Relaxed structures: Hf2ZrNi2Si3

In Hf2ZrNi2Si3, one Ni atom in 12 (site 1 of 2) was replaced by Pd or Ag. All runs used one cell of 48 atoms, in which the atoms and the lattice relaxed.

Hf2ZrNi2Si3 (C2/m), relaxed in HSE12s:
{"group": "C2/m", "cell": {"a": 9.813, "b": 3.835, "c": 12.919, "beta": 90.02}, "sites": [["Hf", "4i", 0.0746, 0.5, 0.1172], ["Hf", "4i", 0.1326, 0, 0.7504], ["Ni", "4i", 0.2176, 0.5, 0.5882], ["Ni", "4i", 0.2179, 0.5, 0.9137], ["Si", "4i", 0.1116, 0, 0.9593], ["Si", "4i", 0.1129, 0, 0.5406], ["Si", "4i", 0.163, 0, 0.249], ["Zr", "4i", 0.0751, 0.5, 0.3818]]}

Pd substituting for Ni (site 1 of 2) in Hf2ZrNi2Si3 (C2/m), 1 in 12, relaxed in r2SCAN:
48
Lattice="4.9388 -5.7681 0.0013 -4.9388 -5.7681 -0.0013 -0.0035 0 -12.921" pbc="T T T"
Si -1.101 -7.689 -12.397
Si 3.829 -5.768 -12.399
Si -1.101 -3.847 -12.397
Ni 2.772 -7.693 -11.81
Ni -2.17 -5.768 -11.828
Ni 2.772 -3.843 -11.81
Hf 0.712 -9.603 -11.427
Hf 0.72 -5.768 -11.414
Hf 0.712 -1.934 -11.427
Si -3.384 -5.768 -9.771
Hf -1.321 -7.697 -9.709
Si 1.6 -7.696 -9.726
Hf 3.608 -5.768 -9.709
Hf -1.321 -3.84 -9.709
Si 1.6 -3.84 -9.726
Zr 0.7 -9.602 -8.008
Zr 0.776 -5.768 -7.993
Zr 0.7 -1.934 -8.008
Ni 2.778 -7.692 -7.638
Pd -2.153 -5.768 -7.588
Ni 2.778 -3.844 -7.638
Si -1.055 -7.757 -6.958
Si 3.801 -5.768 -6.986
Si -1.055 -3.779 -6.958
Si 1.145 -7.705 -5.927
Si -3.9 -5.768 -5.882
Si 1.145 -3.831 -5.927
Ni -2.77 -7.669 -5.312
Ni 2.152 -5.768 -5.284
Ni -2.77 -3.867 -5.312
Zr -0.735 -9.616 -4.911
Zr -0.705 -5.768 -4.919
Zr -0.735 -1.92 -4.911
Si -1.602 -7.683 -3.204
Hf 1.323 -7.706 -3.216
Hf -3.62 -5.768 -3.21
Si 3.318 -5.768 -3.193
Si -1.602 -3.854 -3.204
Hf 1.323 -3.83 -3.216
Hf -0.731 -9.612 -1.509
Hf -0.72 -5.768 -1.505
Hf -0.731 -1.924 -1.509
Ni -2.779 -7.687 -1.109
Ni 2.154 -5.768 -1.115
Ni -2.779 -3.85 -1.109
Si 1.095 -7.691 -0.53
Si -3.854 -5.768 -0.53
Si 1.095 -3.845 -0.53

Pd substituting for Ni (site 1 of 2) in Hf2ZrNi2Si3 (C2/m), 1 in 12, relaxed in PBEsol:
48
Lattice="4.9084 -5.7448 0.0021 -4.9084 -5.7448 -0.0021 -0.0054 0 -12.862" pbc="T T T"
Si -1.101 -7.658 -12.341
Si 3.799 -5.745 -12.343
Si -1.101 -3.831 -12.341
Ni -2.16 -5.745 -11.756
Ni 2.752 -7.662 -11.74
Ni 2.752 -3.828 -11.74
Hf 0.701 -9.565 -11.373
Hf 0.707 -5.745 -11.361
Hf 0.701 -1.925 -11.373
Hf -1.321 -7.665 -9.661
Si 1.569 -7.665 -9.678
Si -3.381 -5.745 -9.719
Hf 3.576 -5.745 -9.662
Hf -1.321 -3.824 -9.661
Si 1.569 -3.825 -9.678
Zr 0.689 -9.565 -7.969
Zr 0.765 -5.745 -7.954
Zr 0.689 -1.925 -7.969
Ni 2.76 -7.663 -7.619
Pd -2.142 -5.745 -7.557
Ni 2.76 -3.827 -7.619
Si 3.766 -5.745 -6.95
Si -1.052 -7.726 -6.923
Si -1.052 -3.763 -6.923
Si 1.146 -7.675 -5.904
Si -3.879 -5.745 -5.858
Si 1.146 -3.815 -5.904
Ni -2.753 -7.634 -5.279
Ni -2.753 -3.855 -5.279
Ni 2.138 -5.745 -5.243
Zr -0.726 -9.576 -4.891
Zr -0.694 -5.745 -4.9
Zr -0.726 -1.913 -4.891
Si -1.575 -7.651 -3.194
Hf 1.322 -7.676 -3.203
Hf -3.591 -5.745 -3.198
Si 3.317 -5.745 -3.181
Si -1.575 -3.839 -3.194
Hf 1.322 -3.814 -3.203
Hf -0.721 -9.573 -1.504
Hf -0.711 -5.745 -1.5
Hf -0.721 -1.917 -1.504
Ni -2.761 -7.656 -1.121
Ni 2.142 -5.745 -1.125
Ni -2.761 -3.834 -1.121
Si 1.093 -7.66 -0.526
Si -3.826 -5.745 -0.527
Si 1.093 -3.83 -0.526

Pd substituting for Ni (site 1 of 2) in Hf2ZrNi2Si3 (C2/m), 1 in 12, relaxed in r2SCAN+rVV10:
48
Lattice="4.9243 -5.7563 0.0014 -4.9243 -5.7563 -0.0014 -0.0037 0 -12.8923" pbc="T T T"
Si -1.099 -7.673 -12.369
Si 3.817 -5.756 -12.371
Si -1.099 -3.839 -12.369
Ni 2.765 -7.677 -11.781
Ni -2.164 -5.756 -11.799
Ni 2.765 -3.835 -11.781
Hf 0.71 -9.583 -11.402
Hf 0.717 -5.756 -11.389
Hf 0.71 -1.93 -11.402
Hf -1.317 -7.68 -9.687
Si 1.592 -7.68 -9.705
Si -3.377 -5.756 -9.749
Hf 3.597 -5.756 -9.688
Hf -1.317 -3.832 -9.687
Si 1.592 -3.832 -9.705
Zr 0.698 -9.583 -7.99
Zr 0.774 -5.756 -7.975
Zr 0.698 -1.93 -7.99
Ni 2.771 -7.677 -7.626
Pd -2.147 -5.756 -7.572
Ni 2.771 -3.836 -7.626
Si 3.787 -5.756 -6.97
Si -1.052 -7.742 -6.942
Si -1.052 -3.771 -6.942
Si 1.144 -7.69 -5.915
Si -3.889 -5.756 -5.869
Si 1.144 -3.823 -5.915
Ni -2.762 -7.652 -5.298
Ni 2.145 -5.756 -5.268
Ni -2.762 -3.86 -5.298
Zr -0.733 -9.596 -4.9
Zr -0.702 -5.756 -4.908
Zr -0.733 -1.917 -4.9
Si -1.595 -7.667 -3.196
Hf 1.319 -7.69 -3.208
Hf -3.609 -5.756 -3.202
Si 3.311 -5.756 -3.185
Si -1.595 -3.846 -3.196
Hf 1.319 -3.822 -3.208
Hf -0.729 -9.593 -1.505
Hf -0.718 -5.756 -1.502
Hf -0.729 -1.92 -1.505
Ni -2.771 -7.671 -1.11
Ni 2.147 -5.756 -1.114
Ni -2.771 -3.842 -1.11
Si 1.092 -7.675 -0.528
Si -3.842 -5.756 -0.529
Si 1.092 -3.837 -0.528

Pd substituting for Ni (site 1 of 2) in Hf2ZrNi2Si3 (C2/m), 1 in 12, relaxed in HSE06:
48
Lattice="4.9408 -5.7648 0.0033 -4.9408 -5.7648 -0.0033 -0.0086 0 -12.9282" pbc="T T T"
Si -1.105 -7.684 -12.403
Si 3.824 -5.765 -12.405
Si -1.105 -3.845 -12.403
Ni 2.772 -7.69 -11.819
Ni -2.174 -5.765 -11.843
Ni 2.772 -3.84 -11.819
Hf 0.711 -9.597 -11.424
Hf 0.722 -5.765 -11.41
Hf 0.711 -1.932 -11.424
Si -3.381 -5.765 -9.769
Hf -1.318 -7.688 -9.708
Si 1.606 -7.692 -9.72
Hf 3.615 -5.765 -9.708
Hf -1.318 -3.842 -9.708
Si 1.606 -3.837 -9.72
Zr 0.701 -9.599 -8.013
Zr 0.775 -5.765 -8
Zr 0.701 -1.931 -8.013
Ni 2.778 -7.686 -7.62
Pd -2.153 -5.765 -7.577
Ni 2.778 -3.844 -7.62
Si -1.053 -7.755 -6.962
Si 3.807 -5.765 -6.986
Si -1.053 -3.775 -6.962
Si 1.135 -7.701 -5.933
Si -3.911 -5.765 -5.89
Si 1.135 -3.828 -5.933
Ni -2.776 -7.665 -5.335
Ni 2.148 -5.765 -5.308
Ni -2.776 -3.865 -5.335
Zr -0.74 -9.61 -4.913
Zr -0.711 -5.765 -4.922
Zr -0.74 -1.919 -4.913
Si -1.609 -7.678 -3.216
Hf 1.315 -7.704 -3.222
Hf -3.63 -5.765 -3.218
Si 3.309 -5.765 -3.204
Si -1.609 -3.852 -3.216
Hf 1.315 -3.826 -3.222
Hf -0.736 -9.608 -1.519
Hf -0.724 -5.765 -1.515
Hf -0.736 -1.922 -1.519
Ni -2.782 -7.681 -1.104
Ni 2.151 -5.765 -1.112
Ni -2.782 -3.848 -1.104
Si 1.095 -7.687 -0.529
Si -3.858 -5.765 -0.532
Si 1.095 -3.843 -0.529

Pd substituting for Ni (site 1 of 2) in Hf2ZrNi2Si3 (C2/m), 1 in 12, relaxed in HSE12s:
48
Lattice="4.9279 -5.7638 0.0032 -4.9279 -5.7638 -0.0032 -0.0084 0 -12.9336" pbc="T T T"
Si -1.108 -7.683 -12.409
Si 3.808 -5.764 -12.412
Si -1.108 -3.844 -12.409
Ni 2.769 -7.688 -11.82
Ni -2.165 -5.764 -11.844
Ni 2.769 -3.84 -11.82
Hf 0.715 -9.595 -11.43
Hf 0.725 -5.764 -11.417
Hf 0.715 -1.933 -11.43
Si -3.37 -5.764 -9.774
Hf -1.311 -7.685 -9.71
Si 1.604 -7.691 -9.723
Hf 3.608 -5.764 -9.712
Hf -1.311 -3.843 -9.71
Si 1.604 -3.837 -9.723
Zr 0.704 -9.598 -8.015
Zr 0.778 -5.764 -8.001
Zr 0.704 -1.93 -8.015
Ni 2.775 -7.684 -7.623
Pd -2.144 -5.764 -7.579
Ni 2.775 -3.844 -7.623
Si -1.053 -7.757 -6.964
Si 3.792 -5.764 -6.988
Si -1.053 -3.771 -6.964
Si 1.137 -7.7 -5.937
Si -3.899 -5.764 -5.892
Si 1.137 -3.827 -5.937
Ni -2.772 -7.663 -5.339
Ni 2.138 -5.764 -5.311
Ni -2.772 -3.865 -5.339
Zr -0.743 -9.609 -4.917
Zr -0.714 -5.764 -4.926
Zr -0.743 -1.919 -4.917
Si -1.606 -7.676 -3.218
Hf 1.308 -7.703 -3.224
Hf -3.624 -5.764 -3.22
Si 3.298 -5.764 -3.205
Si -1.606 -3.852 -3.218
Hf 1.308 -3.824 -3.224
Hf -0.739 -9.606 -1.518
Hf -0.727 -5.764 -1.514
Hf -0.739 -1.922 -1.518
Ni -2.779 -7.68 -1.108
Ni 2.141 -5.764 -1.116
Ni -2.779 -3.847 -1.108
Si 1.099 -7.685 -0.528
Si -3.842 -5.764 -0.531
Si 1.099 -3.842 -0.528

Ag substituting for Ni (site 1 of 2) in Hf2ZrNi2Si3 (C2/m), 1 in 12, relaxed in r2SCAN:
48
Lattice="4.9382 -5.7774 0.0044 -4.9382 -5.7774 -0.0044 -0.0116 0 -12.9428" pbc="T T T"
Si -1.119 -7.702 -12.424
Si 3.82 -5.777 -12.419
Si -1.119 -3.853 -12.424
Ni 2.764 -7.701 -11.828
Ni -2.176 -5.777 -11.847
Ni 2.764 -3.854 -11.828
Hf 0.701 -9.608 -11.457
Hf 0.701 -1.947 -11.457
Hf 0.703 -5.777 -11.434
Si -3.419 -5.777 -9.835
Hf -1.326 -7.74 -9.737
Si 1.584 -7.703 -9.745
Hf 3.604 -5.777 -9.725
Si 1.584 -3.851 -9.745
Hf -1.326 -3.815 -9.737
Zr 0.696 -9.62 -8.025
Zr 0.786 -5.777 -7.99
Zr 0.696 -1.935 -8.025
Ni 2.776 -7.702 -7.661
Ni 2.776 -3.853 -7.661
Ag -2.136 -5.777 -7.643
Si -1.04 -7.799 -6.951
Si 3.789 -5.777 -6.995
Si -1.04 -3.755 -6.951
Si 1.161 -7.722 -5.931
Si -3.918 -5.777 -5.871
Si 1.161 -3.833 -5.931
Ni -2.769 -7.677 -5.308
Ni 2.151 -5.777 -5.28
Ni -2.769 -3.878 -5.308
Zr -0.736 -9.632 -4.911
Zr -0.698 -5.777 -4.914
Zr -0.736 -1.923 -4.911
Si -1.607 -7.697 -3.205
Hf 1.317 -7.712 -3.218
Hf -3.62 -5.777 -3.212
Si 3.317 -5.777 -3.188
Si -1.607 -3.858 -3.205
Hf 1.317 -3.843 -3.218
Hf -0.733 -9.627 -1.51
Hf -0.724 -5.777 -1.511
Hf -0.733 -1.927 -1.51
Ni -2.786 -7.702 -1.119
Ni 2.152 -5.777 -1.11
Ni -2.786 -3.853 -1.119
Si 1.091 -7.701 -0.531
Si -3.852 -5.777 -0.534
Si 1.091 -3.854 -0.531

Ag substituting for Ni (site 1 of 2) in Hf2ZrNi2Si3 (C2/m), 1 in 12, relaxed in PBEsol:
48
Lattice="4.9088 -5.7528 0.005 -4.9088 -5.7528 -0.005 -0.0131 0 -12.8822" pbc="T T T"
Si -1.118 -7.669 -12.366
Si 3.793 -5.753 -12.36
Si -1.118 -3.836 -12.366
Ni 2.744 -7.667 -11.759
Ni -2.165 -5.753 -11.774
Ni 2.744 -3.838 -11.759
Hf 0.69 -9.569 -11.401
Hf 0.691 -5.753 -11.379
Hf 0.69 -1.937 -11.401
Si -3.416 -5.753 -9.78
Hf -1.327 -7.708 -9.689
Si 1.555 -7.67 -9.696
Hf 3.572 -5.753 -9.677
Hf -1.327 -3.798 -9.689
Si 1.555 -3.835 -9.696
Zr 0.684 -9.58 -7.985
Zr 0.684 -1.926 -7.985
Zr 0.774 -5.753 -7.95
Ni 2.757 -7.671 -7.639
Ag -2.127 -5.753 -7.61
Ni 2.757 -3.835 -7.639
Si 3.758 -5.753 -6.959
Si -1.039 -7.765 -6.916
Si -1.039 -3.741 -6.916
Si 1.16 -7.689 -5.907
Si 1.16 -3.816 -5.907
Si -3.895 -5.753 -5.847
Ni -2.752 -7.641 -5.275
Ni -2.752 -3.864 -5.275
Ni 2.138 -5.753 -5.241
Zr -0.726 -9.59 -4.89
Zr -0.687 -5.753 -4.894
Zr -0.726 -1.915 -4.89
Si -1.581 -7.664 -3.195
Hf 1.317 -7.679 -3.205
Hf -3.592 -5.753 -3.199
Si 3.316 -5.753 -3.177
Si -1.581 -3.842 -3.195
Hf 1.317 -3.826 -3.205
Hf -0.723 -9.586 -1.505
Hf -0.714 -5.753 -1.506
Hf -0.723 -1.92 -1.505
Ni -2.768 -7.67 -1.129
Ni 2.141 -5.753 -1.118
Ni -2.768 -3.836 -1.129
Si 1.088 -7.668 -0.528
Si -3.823 -5.753 -0.53
Si 1.088 -3.838 -0.528

Ag substituting for Ni (site 1 of 2) in Hf2ZrNi2Si3 (C2/m), 1 in 12, relaxed in r2SCAN+rVV10:
48
Lattice="4.9239 -5.765 0.0043 -4.9239 -5.765 -0.0043 -0.0114 0 -12.9143" pbc="T T T"
Si -1.116 -7.685 -12.396
Si 3.808 -5.765 -12.391
Si -1.116 -3.845 -12.396
Ni 2.756 -7.684 -11.8
Ni -2.169 -5.765 -11.818
Ni 2.756 -3.846 -11.8
Hf 0.699 -9.588 -11.432
Hf 0.701 -5.765 -11.409
Hf 0.699 -1.942 -11.432
Si -3.411 -5.765 -9.813
Hf -1.322 -7.723 -9.715
Si 1.577 -7.687 -9.724
Hf 3.593 -5.765 -9.704
Hf -1.322 -3.807 -9.715
Si 1.577 -3.843 -9.724
Zr 0.694 -9.6 -8.007
Zr 0.783 -5.765 -7.972
Zr 0.694 -1.93 -8.007
Ni 2.769 -7.685 -7.648
Ag -2.13 -5.765 -7.628
Ni 2.769 -3.844 -7.648
Si 3.777 -5.765 -6.98
Si -1.039 -7.782 -6.935
Si -1.039 -3.748 -6.935
Si 1.159 -7.705 -5.919
Si -3.906 -5.765 -5.858
Si 1.159 -3.824 -5.919
Ni -2.761 -7.66 -5.294
Ni 2.144 -5.765 -5.264
Ni -2.761 -3.87 -5.294
Zr -0.734 -9.611 -4.9
Zr -0.696 -5.765 -4.904
Zr -0.734 -1.919 -4.9
Si -1.6 -7.681 -3.198
Hf 1.314 -7.696 -3.211
Hf -3.61 -5.765 -3.205
Si 3.31 -5.765 -3.181
Si -1.6 -3.849 -3.198
Hf 1.314 -3.834 -3.211
Hf -0.731 -9.607 -1.506
Hf -0.722 -5.765 -1.507
Hf -0.731 -1.923 -1.506
Ni -2.779 -7.685 -1.118
Ni 2.145 -5.765 -1.109
Ni -2.779 -3.845 -1.118
Si 1.088 -7.684 -0.53
Si -3.84 -5.765 -0.532
Si 1.088 -3.846 -0.53

Ag substituting for Ni (site 1 of 2) in Hf2ZrNi2Si3 (C2/m), 1 in 12, relaxed in HSE06:
48
Lattice="4.9404 -5.7753 0.0066 -4.9404 -5.7753 -0.0066 -0.0173 0 -12.9489" pbc="T T T"
Si -1.124 -7.699 -12.429
Si 3.815 -5.775 -12.425
Si -1.124 -3.852 -12.429
Ni -2.179 -5.775 -11.857
Ni 2.764 -7.698 -11.838
Ni 2.764 -3.853 -11.838
Hf 0.7 -9.605 -11.454
Hf 0.7 -1.946 -11.454
Hf 0.704 -5.775 -11.43
Si -3.419 -5.775 -9.833
Hf -1.324 -7.733 -9.735
Si 1.587 -7.701 -9.74
Hf 3.61 -5.775 -9.724
Hf -1.324 -3.818 -9.735
Si 1.587 -3.849 -9.74
Zr 0.696 -9.617 -8.03
Zr 0.786 -5.775 -7.994
Zr 0.696 -1.934 -8.03
Ni 2.777 -7.697 -7.644
Ag -2.139 -5.775 -7.624
Ni 2.777 -3.854 -7.644
Si -1.037 -7.801 -6.955
Si 3.794 -5.775 -6.996
Si -1.037 -3.749 -6.955
Si 1.153 -7.72 -5.936
Si -3.937 -5.775 -5.874
Si 1.153 -3.831 -5.936
Ni -2.775 -7.672 -5.333
Ni 2.147 -5.775 -5.304
Ni -2.775 -3.879 -5.333
Zr -0.743 -9.627 -4.912
Zr -0.702 -5.775 -4.913
Zr -0.743 -1.923 -4.912
Si -1.615 -7.694 -3.217
Hf 1.31 -7.711 -3.224
Hf -3.63 -5.775 -3.22
Si 3.309 -5.775 -3.198
Si -1.615 -3.857 -3.217
Hf 1.31 -3.84 -3.224
Hf -0.738 -9.625 -1.52
Hf -0.728 -5.775 -1.521
Hf -0.738 -1.926 -1.52
Ni -2.79 -7.699 -1.114
Ni 2.148 -5.775 -1.105
Ni -2.79 -3.851 -1.114
Si 1.09 -7.698 -0.53
Si -3.854 -5.775 -0.535
Si 1.09 -3.853 -0.53

Ag substituting for Ni (site 1 of 2) in Hf2ZrNi2Si3 (C2/m), 1 in 12, relaxed in HSE12s:
48
Lattice="4.928 -5.7742 0.0064 -4.928 -5.7742 -0.0064 -0.0168 0 -12.9566" pbc="T T T"
Si -1.128 -7.697 -12.438
Si 3.798 -5.774 -12.434
Si -1.128 -3.851 -12.438
Ni -2.17 -5.774 -11.861
Ni 2.761 -7.697 -11.841
Ni 2.761 -3.852 -11.841
Hf 0.704 -9.603 -11.462
Hf 0.704 -1.946 -11.462
Hf 0.708 -5.774 -11.438
Si -3.404 -5.774 -9.84
Hf -1.316 -7.729 -9.739
Si 1.588 -7.7 -9.744
Hf 3.605 -5.774 -9.73
Hf -1.316 -3.819 -9.739
Si 1.588 -3.848 -9.744
Zr 0.7 -9.616 -8.033
Zr 0.792 -5.774 -7.997
Zr 0.7 -1.933 -8.033
Ni 2.774 -7.695 -7.647
Ag -2.129 -5.774 -7.626
Ni 2.774 -3.854 -7.647
Si -1.035 -7.804 -6.958
Si 3.78 -5.774 -7
Si -1.035 -3.744 -6.958
Si 1.156 -7.719 -5.941
Si -3.928 -5.774 -5.877
Si 1.156 -3.829 -5.941
Ni -2.771 -7.669 -5.34
Ni 2.137 -5.774 -5.308
Ni -2.771 -3.88 -5.34
Zr -0.747 -9.626 -4.917
Zr -0.705 -5.774 -4.918
Zr -0.747 -1.923 -4.917
Si -1.614 -7.692 -3.22
Hf 1.302 -7.71 -3.226
Hf -3.626 -5.774 -3.222
Si 3.297 -5.774 -3.2
Si -1.614 -3.857 -3.22
Hf 1.302 -3.838 -3.226
Hf -0.743 -9.622 -1.519
Hf -0.732 -5.774 -1.519
Hf -0.743 -1.926 -1.519
Ni -2.788 -7.698 -1.118
Ni 2.138 -5.774 -1.111
Ni -2.788 -3.85 -1.118
Si 1.094 -7.696 -0.529
Si -3.838 -5.774 -0.533
Si 1.094 -3.852 -0.529
